Magnetic moments of Cs2AgCrF6 (P-3m1)

The starting structure is that of Cs2LiCrF6 (P-3m1), with Li replaced by Ag.

Method
VASP relaxed the atoms and the lattice in PBE+U, with PBE PAW potentials (F, Cr_pv, Ag, Cs_sv), a 520 eV cutoff, Gaussian smearing of 0.05 eV, U = 3.7 eV on Cr d and 4×4×4 k-points along the computed cell's own vectors. r2SCAN was run once at that geometry, with no U, from the same starting spins. Its potential for Cr has the 3p shell in the core. The spins are collinear and spin–orbit coupling is left out, so no moment has an orbital part. An atom's moment is the part within a sphere round it, so the atoms' moments needn't add up to the cell's. In a test, such moments on V to Ni lay typically 0.2 to 0.4 μB from measured ordered moments. In a test, a search of spin orders like the one below ended with antiparallel spins for three in four known antiferromagnets, and with parallel ones for seven in eight ferromagnets.

Computing times, on virtual CPUs of a shared server
Method | k-points | Work | Runs | Total CPU time
PBE+U (VASP) | 4×4×4 | 1 cell of 10 atoms, relaxed | 7 | 5.4 h
r2SCAN (VASP) | 4×4×4 | 1 cell of 10 atoms, fixed geometry | 1 | 18 min
A total includes any relaxation, mostly from another method's geometry, and further runs for band edges, spin states, other properties or references, whose cells and meshes can differ.

The PBE+U formation energy is against the pure elements, each relaxed by the same method but with no U on Cr. It includes the fitted corrections of Wang et al. (2021) that the Materials Project uses: −0.462 eV for each F and −1.999 eV for each Cr. In a test on known compounds, such values lay typically 0.05 eV per atom from measured enthalpies, and over 0.18 in one case of ten. It doesn't show whether the crystal is stable against other compounds.

Structure
The crystal is trigonal (P-3m1). Its 10-atom cell in fractional coordinates:
a, b, c = 6.428, 6.428, 6.147 Å; α, β, γ = 90°, 90°, 120°
F 0.8578 0.1422 0.3122
F 0.1422 0.8578 0.6878
F 0.8578 0.7157 0.3122
F 0.1422 0.2843 0.6878
F 0.2843 0.1422 0.3122
F 0.7157 0.8578 0.6878
Cr 0 0 0.5
Ag 0 0 0
Cs 0.3333 0.6667 0.3077
Cs 0.6667 0.3333 0.6923

Spin moments in μB, in the same order of atoms:
PBE+U: 0.00 0.00 0.00 0.00 0.00 0.00 2.91 0.00 0.00 0.00
r2SCAN: 0.01 0.01 0.01 0.01 0.01 0.01 2.87 0.00 0.00 0.00

Results
Net spin moment of the 10-atom cell: PBE+U gives 3.00 μB, r2SCAN gives 3.00 μB
Formation energy: PBE+U gives −2.726 eV/atom
Volume: PBE+U gives 22.00 Å³ per atom

In PBE+U the state given has parallel spins, and a gap at the computed k-points. Its spins started with sizes of 4 μB on Cr. The crystal was first relaxed from a start with parallel spins, and two other patterns of signs were then tried at that geometry. The first state is the one given. The nearest other had antiparallel spins that cancel, and lay within 1 meV per atom of Cr of it, above or below. So small a difference leaves the true order open. The relaxation kept the symmetry of the atoms and their starting spins. Any distortions of under 0.02 Å were then averaged out.